Crystal record: ScZn2Si (P4/mmm)

ScZn2Si was built from ScZn2Ga (P4/mmm) by replacing Ga by Si.

We optimised the atoms and lattice with plane-wave r2SCAN in our DFT code, keeping the symmetry. For comparison we relaxed it with PBEsol (our DFT code).

Computing times, on virtual CPUs of a shared Intel Xeon server
Method | k-points | One run
r2SCAN (our DFT code) | 10×10×10 | 68 s on 1 CPU
PBEsol (our DFT code) | 10×10×10 | 41 s on 1 CPU
TPSS (VASP) | 10×10×10 | not given
OFR2 (VASP) | 10×10×10 | not given
HSE06 (our DFT code) | 8×8×8 | 79 s on 2 CPUs
One run is the wall time to compute the 4-atom cell from scratch, at fixed geometry with those k-points, plus any analysis of its bands, orbitals and charges, which differs between methods.

The plasma energy is the unscreened one, from the bands' slopes on the Fermi surface, which was sampled on a fine grid of its own, and not on the k-mesh. It is not the plasmon's energy, which is shifted by transitions between bands. Among metals that have been measured, Drude fits to optical data mostly come within 10% of such values for simple and noble metals. They are up to about 40% lower for transition metals and their compounds, and lower still for strongly correlated ones. The mean over directions is a root mean square. The resistivity is only the part that phonons cause in a perfect, ordered crystal, by the Boltzmann equation with harmonic phonons and no thermal expansion. In tests, half of 74 compounds measured 1.1 to 2 times r2SCAN's value, or 1.2 to 2.1 times PBEsol's, in part from their defects. A quarter measured more, carbides often several times as much, and a few about a third less than was computed. The mean over directions is the inverse of the mean conductivity, and is near a polycrystal's value.

data_ScZn2Si
_symmetry_space_group_name_H-M 'P4/mmm'
_symmetry_Int_Tables_number 123
_cell_length_a 3.9
_cell_length_b 3.9
_cell_length_c 4.121
_cell_angle_alpha 90
_cell_angle_beta 90
_cell_angle_gamma 90
loop_
_atom_site_label
_atom_site_fract_x
_atom_site_fract_y
_atom_site_fract_z
Sc1 0 0 0
Zn1 0 0.5 0.5
Si1 0.5 0.5 0

Method | Formation energy (eV/atom) | Volume per atom (Å³) | Resistivity from phonons at 300 K (mean over directions), in μΩ cm | Drude plasma energy (mean over directions), in eV
r2SCAN | −0.403 | 15.67 | 9.9 | 5.97
PBEsol | −0.439 | 15.31 | 9.3 | 5.81

It has no band gap in r2SCAN. It has none in HSE06 either. mBEEF in the program VASP has no result, as its relaxation didn't settle in 14 steps.

At 0 K, r2SCAN finds no imaginary vibration in a supercell of 108 atoms.